Computed properties of HfZr2NbN4 (P3m1)

HfZr2NbN4 was built from HfZr2MoN4 (P3m1; itself made from ZrN by substitution) by replacing Mo by Nb.

How was it computed?
We optimised the atoms and lattice with plane-wave r2SCAN, keeping the symmetry. For comparison we relaxed it with PBEsol.

Computing times, on virtual CPUs of a shared AMD EPYC server
Method | k-points | One run
r2SCAN | 15×15×4 | 98 s on 1 CPU
PBEsol | 15×15×4 | 48 s on 1 CPU
r2SCAN+SOC | 15×15×4 | 4 min on 1 CPU
HSE06 | 12×12×3 | 84 s on 6 CPUs
PBEsol+DMFT (w2dynamics) | 16×16×4 | not given
One run is the wall time to compute the 8-atom cell from scratch, at fixed geometry with those k-points, plus any analysis of its bands, orbitals and charges, which differs between methods. DMFT's k-points and times are for primitive cells, which can have fewer atoms, and one run covers its bands and all the iterations of its loop.

The resistivity is only the part that phonons cause in a perfect, ordered crystal, by the Boltzmann equation with harmonic phonons and no thermal expansion. In tests, half of 74 compounds measured 1.1 to 2 times r2SCAN's value, or 1.2 to 2.1 times PBEsol's, in part from their defects. A quarter measured more, carbides often several times as much, and a few about a third less than was computed. Spin-orbit coupling is left out, and can matter with Hf: in tests with Ta, W, Re, Ir and Pt, leaving it out put the resistivity 4 to 36% low. The mean over directions is the inverse of the mean conductivity, and is near a polycrystal's value.

Where are the atoms?
The crystal is trigonal (P3m1). Its primitive cell in POSCAR format:
HfZr2NbN4
1.0
3.116 0 0
-1.558 2.6986 0
0 0 11.0062
N Zr Nb Hf
4 2 1 1
Direct
0.3333 0.6667 0.9929
0.3333 0.6667 0.2506
0.3333 0.6667 0.504
0.3333 0.6667 0.7529
0 0 0.376
0.6667 0.3333 0.1256
0 0 0.8741
0.6667 0.3333 0.624

What does the calculation predict?
Property | Method and value
Formation energy (eV/atom) | r2SCAN gives −1.713, PBEsol gives −1.711
Volume per atom (Å³) | r2SCAN gives 11.57, PBEsol gives 11.33
Resistivity from phonons at 300 K (mean over directions), in μΩ cm | r2SCAN gives 50.2, PBEsol gives 30.9
Bulk modulus (GPa) | PBEsol gives 284

It has no band gap in r2SCAN, and the states at the Fermi level are mainly Zr d and Hf d. It has none in HSE06 either. Dynamical mean-field theory (PBEsol+DMFT in w2dynamics; U = 3.1 eV and J = 0.48 eV on Nb d; a static U of 6 eV on N p) describes the paramagnet at 600 K. Such results depend on U and J, and some true Mott insulators stay metals. The paramagnet is a Fermi liquid. It has a mass enhancement of 1.0 and no large unscreened d moment.

What is known of its stability?
At 0 K, r2SCAN finds no imaginary vibration in a supercell of 400 atoms.